Relaxed structures: CuVO3

In CuVO3, every V atom was replaced by Nb or Ta. Each began in the structure of CuVO3, and the atoms and the lattice relaxed within its symmetry.

CuNbO3 (R-3), unstable to distortion according to a learned potential, relaxed in HSE06 (VASP):
{"group": "R-3", "cell": {"a": 5.271, "c": 14.704}, "sites": [["Cu", "6c", 0, 0, 0.123], ["Nb", "6c", 0, 0, 0.3514], ["O", "18f", 0.011, 0.3783, 0.9263]]}

CuTaO3 (R-3), unstable to distortion according to a learned potential, relaxed in PBEsol (VASP):
{"group": "R-3", "cell": {"a": 5.266, "c": 14.195}, "sites": [["Cu", "6c", 0, 0, 0.1212], ["O", "18f", 0.0125, 0.3711, 0.9232], ["Ta", "6c", 0, 0, 0.3464]]}

CuTaO3 (R-3), unstable to distortion according to a learned potential, relaxed in r2SCAN (VASP):
{"group": "R-3", "cell": {"a": 5.289, "c": 14.346}, "sites": [["Cu", "6c", 0, 0, 0.1212], ["O", "18f", 0.0124, 0.3746, 0.924], ["Ta", "6c", 0, 0, 0.3474]]}

CuNbO3 (R-3), held on the lattice of CuVO3, relaxed in HSE06 (VASP):
{"group": "R-3", "cell": {"a": 4.937, "c": 14.5}, "sites": [["Cu", "6c", 0, 0, 0.1429], ["Nb", "6c", 0, 0, 0.3543], ["O", "18f", 0.014, 0.703, 0.2568]]}

CuNbO3 (R-3), held on the lattice of CuVO3, relaxed in PBEsol (VASP):
{"group": "R-3", "cell": {"a": 4.912, "c": 13.979}, "sites": [["Cu", "6c", 0, 0, 0.1456], ["Nb", "6c", 0, 0, 0.3522], ["O", "18f", 0.0056, 0.3117, 0.2526]]}

CuNbO3 (R-3), held on the lattice of CuVO3, relaxed in r2SCAN (VASP):
{"group": "R-3", "cell": {"a": 4.935, "c": 14.064}, "sites": [["Cu", "6c", 0, 0, 0.1441], ["Nb", "6c", 0, 0, 0.3539], ["O", "18f", 0.0077, 0.3107, 0.2532]]}
